Relaxed structures: InBiS2

In InBiS2, every Bi atom was replaced by Sc, Y or Sb. Each began in the structure of InBiS2, and the atoms and the lattice relaxed within its symmetry.

InBiS2 (P2/c), unstable to distortion according to a learned potential, relaxed in PBEsol (VASP):
{"group": "P2/c", "cell": {"a": 8.264, "b": 3.616, "c": 6.644, "beta": 97.44}, "sites": [["Bi", "2b", 0.5, 0.5, 0], ["In", "2e", 0, 0.2593, 0.75], ["S", "4g", 0.1789, 0.2515, 0.45]]}

InYS2 (P2), held on the lattice of InBiS2, relaxed in PBEsol (VASP):
{"group": "P2", "cell": {"a": 6.644, "b": 3.616, "c": 8.263, "beta": 97.43}, "sites": [["In", "1a", 0, 0.3475, 0], ["In", "1c", 0.5, 0.8474, 0], ["S", "2e", 0.186, 0.8476, 0.1969], ["S", "2e", 0.2768, 0.3477, 0.7582], ["Y", "2e", 0.2496, 0.8477, 0.5281]]}
